Monoclinic Li2Mn3AlO8 from first principles

The starting structure is that of Li2Mn3GaO8 (P2/c), with Ga replaced by Al.

Method
VASP relaxed the atoms and the lattice in PBE+U, with PBE PAW potentials (Li_sv, O, Al, Mn_pv), a 520 eV cutoff, Gaussian smearing of 0.05 eV, U = 3.9 eV on Mn d and 5×4×3 k-points along the computed cell's own vectors. r2SCAN was run once at that geometry, with no U, from the same starting spins. The spins are collinear and spin–orbit coupling is left out, so no moment has an orbital part. An atom's moment is the part within a sphere round it, so the atoms' moments needn't add up to the cell's. In a test, such moments on V to Ni lay typically 0.2 to 0.4 μB from measured ordered moments. In a test, a search of spin orders like the one below ended with antiparallel spins for three in four known antiferromagnets, and with parallel ones for seven in eight ferromagnets.

Computing times, on virtual CPUs of a shared Intel Xeon server
Method | k-points | Work | Runs | Total CPU time
PBE+U (VASP) | 5×4×3 | 1 cell of 28 atoms, relaxed | 4 | 3.4 h
r2SCAN (VASP) | 5×4×3 | 1 cell of 28 atoms, fixed geometry | 1 | 96 min
A total includes any relaxation, mostly from another method's geometry, and further runs for band edges, spin states, other properties or references, whose cells and meshes can differ.

The PBE+U formation energy is against the pure elements, each relaxed by the same method but with no U on Mn. It includes the fitted corrections of Wang et al. (2021) that the Materials Project uses: −0.687 eV for each O and −1.668 eV for each Mn. In a test on known compounds, such values lay typically 0.05 eV per atom from measured enthalpies, and over 0.18 in one case of ten. It doesn't show whether the crystal is stable against other compounds.

Structure
The crystal is monoclinic (P2/c). Its 28-atom cell in extended XYZ format, in Å:
28
Lattice="5.7801 0 -0.0694 0 5.9573 0 -5.8715 0 8.2733" pbc="T T T"
Li -3.052 4.461 7.199
Li -0.116 1.497 3.063
Li 0.025 4.461 5.141
Li 2.96 1.497 1.005
O 4.376 4.643 0.082
O 1.44 1.315 4.219
O -1.531 4.643 3.985
O -4.467 1.315 8.121
O 1.254 4.479 0.111
O -1.682 1.478 4.248
O 0.009 5.82 1.934
O -2.969 2.729 6.128
O -0.033 3.229 1.992
O -2.927 0.137 6.071
O 2.878 3.229 2.076
O -0.1 0.137 6.27
O 2.835 5.82 2.133
O -0.058 2.729 6.212
O 1.59 4.479 3.956
O -1.345 1.478 8.093
Al 1.422 4.489 2.034
Al -1.514 1.469 6.17
Mn -2.936 0 4.137
Mn -2.936 2.979 4.137
Mn -4.404 1.413 6.205
Mn 0 2.979 0
Mn 0 0 0
Mn -1.468 4.544 2.068

Spin moments in μB, in the same order of atoms:
PBE+U: 0.00 0.00 0.00 0.00 −0.01 −0.01 −0.01 −0.01 −0.07 −0.07 −0.07 −0.06 −0.06 −0.07 −0.06 −0.07 −0.07 −0.06 −0.07 −0.07 0.02 0.02 3.18 3.90 3.16 3.90 3.18 3.16
r2SCAN: 0.00 0.00 0.00 0.00 0.07 0.07 0.07 0.07 −0.02 −0.02 −0.02 −0.02 −0.02 −0.02 −0.02 −0.02 −0.02 −0.02 −0.02 −0.02 0.02 0.02 2.98 3.77 2.96 3.77 2.98 2.96

Results
Net spin moment of the 28-atom cell: PBE+U gives 20.00 μB, r2SCAN gives 20.00 μB
Formation energy: PBE+U gives −2.343 eV/atom
Volume: PBE+U gives 10.09 Å³ per atom

In PBE+U the state given has parallel spins, and a gap at the computed k-points. Its spins started with sizes of 5 μB on Mn. The crystal was first relaxed from a start with parallel spins, and two other patterns of signs were then tried at that geometry. The first state is the one given. The nearest other had antiparallel spins that don't cancel, with a net moment of 8.00 μB for this cell, and lay 23 meV per atom of Mn above it. An order that wasn't tried may lie lower. The relaxation kept the symmetry of the atoms and their starting spins. Any distortions of under 0.02 Å were then averaged out.